Relaxed structures: FePt2Ga

One point defect at a time was put into FePt2Ga: Pt vacancy; Ga-on-Pt antisite. The perfect cell has 32 atoms. Its lattice was held, and the atoms relaxed.

FePt2Ga (I4/mmm), spin-polarized, relaxed in r2SCAN:
{"group": "I4/mmm", "cell": {"a": 3.926, "c": 7.398}, "sites": [["Fe", "2a", 0, 0, 0], ["Ga", "2b", 0, 0, 0.5], ["Pt", "4d", 0, 0.5, 0.25]]}

FePt2Ga (I4/mmm), spin-polarized, relaxed in r2SCAN+rVV10:
{"group": "I4/mmm", "cell": {"a": 3.911, "c": 7.371}, "sites": [["Fe", "2a", 0, 0, 0], ["Ga", "2b", 0, 0, 0.5], ["Pt", "4d", 0, 0.5, 0.25]]}

A neutral Pt vacancy in FePt2Ga (I4/mmm), 32-atom cell, spin-polarized, relaxed in r2SCAN:
{"group": "I-4m2", "cell": {"a": 7.852, "c": 14.795}, "sites": [["Fe", "8i", 0, 0.2522, 0.6247], ["Fe", "8i", 0, 0.2535, 0.1283], ["Ga", "8i", 0, 0.2462, 0.3711], ["Ga", "8i", 0, 0.2574, 0.8764], ["Pt", "2a", 0, 0, 0], ["Pt", "2b", 0, 0, 0.5], ["Pt", "2d", 0, 0.5, 0.75], ["Pt", "4e", 0, 0, 0.2445], ["Pt", "4f", 0, 0.5, 0.0101], ["Pt", "8g", 0.249, 0.249, 0], ["Pt", "8h", 0.2454, 0.2546, 0.25]]}

A neutral Pt vacancy in FePt2Ga (I4/mmm), 32-atom cell, spin-polarized, relaxed in PBEsol:
{"group": "I-4m2", "cell": {"a": 7.798, "c": 14.673}, "sites": [["Fe", "8i", 0, 0.2519, 0.6248], ["Fe", "8i", 0, 0.2556, 0.1281], ["Ga", "8i", 0, 0.2505, 0.8755], ["Ga", "8i", 0, 0.2561, 0.3706], ["Pt", "2a", 0, 0, 0], ["Pt", "2b", 0, 0, 0.5], ["Pt", "2d", 0, 0.5, 0.75], ["Pt", "4e", 0, 0, 0.2492], ["Pt", "4f", 0, 0.5, 0.003], ["Pt", "8g", 0.2499, 0.2499, 0.5], ["Pt", "8h", 0.2469, 0.2531, 0.25]]}

A neutral Pt vacancy in FePt2Ga (I4/mmm), 32-atom cell, spin-polarized, relaxed in r2SCAN+rVV10:
{"group": "I-4m2", "cell": {"a": 7.823, "c": 14.741}, "sites": [["Fe", "8i", 0, 0.2519, 0.6248], ["Fe", "8i", 0, 0.2543, 0.1282], ["Ga", "8i", 0, 0.2473, 0.3711], ["Ga", "8i", 0, 0.2565, 0.8762], ["Pt", "2a", 0, 0, 0], ["Pt", "2b", 0, 0, 0.5], ["Pt", "2d", 0, 0.5, 0.75], ["Pt", "4e", 0, 0, 0.2449], ["Pt", "4f", 0, 0.5, 0.0088], ["Pt", "8g", 0.2492, 0.2492, 0], ["Pt", "8h", 0.2454, 0.2546, 0.25]]}

A neutral Ga-on-Pt antisite in FePt2Ga (I4/mmm), 32-atom cell, spin-polarized, relaxed in r2SCAN:
{"group": "I-4m2", "cell": {"a": 7.852, "c": 14.795}, "sites": [["Fe", "8i", 0, 0.253, 0.1238], ["Fe", "8i", 0, 0.2538, 0.6264], ["Ga", "2c", 0, 0.5, 0.25], ["Ga", "8i", 0, 0.2415, 0.3786], ["Ga", "8i", 0, 0.2503, 0.874], ["Pt", "2a", 0, 0, 0], ["Pt", "2b", 0, 0, 0.5], ["Pt", "2d", 0, 0.5, 0.75], ["Pt", "4e", 0, 0, 0.2478], ["Pt", "4f", 0, 0.5, 0.0001], ["Pt", "8g", 0.2491, 0.2491, 0], ["Pt", "8h", 0.2416, 0.2584, 0.25]]}

A neutral Ga-on-Pt antisite in FePt2Ga (I4/mmm), 32-atom cell, spin-polarized, relaxed in PBEsol:
{"group": "I-4m2", "cell": {"a": 7.798, "c": 14.673}, "sites": [["Fe", "8i", 0, 0.2501, 0.6274], ["Fe", "8i", 0, 0.2632, 0.1238], ["Ga", "2c", 0, 0.5, 0.25], ["Ga", "8i", 0, 0.2421, 0.3782], ["Ga", "8i", 0, 0.2484, 0.8744], ["Pt", "2a", 0, 0, 0], ["Pt", "2b", 0, 0, 0.5], ["Pt", "2d", 0, 0.5, 0.75], ["Pt", "4e", 0, 0, 0.2446], ["Pt", "4f", 0, 0.5, 0.5052], ["Pt", "8g", 0.2492, 0.2492, 0], ["Pt", "8h", 0.2439, 0.2561, 0.25]]}

A neutral Ga-on-Pt antisite in FePt2Ga (I4/mmm), 32-atom cell, spin-polarized, relaxed in r2SCAN+rVV10:
{"group": "I-4m2", "cell": {"a": 7.823, "c": 14.741}, "sites": [["Fe", "8i", 0, 0.2534, 0.6264], ["Fe", "8i", 0, 0.2535, 0.1239], ["Ga", "2c", 0, 0.5, 0.25], ["Ga", "8i", 0, 0.2419, 0.3785], ["Ga", "8i", 0, 0.2502, 0.874], ["Pt", "2a", 0, 0, 0], ["Pt", "2b", 0, 0, 0.5], ["Pt", "2d", 0, 0.5, 0.75], ["Pt", "4e", 0, 0, 0.2477], ["Pt", "4f", 0, 0.5, 0.5003], ["Pt", "8g", 0.2492, 0.2492, 0], ["Pt", "8h", 0.2419, 0.2581, 0.25]]}
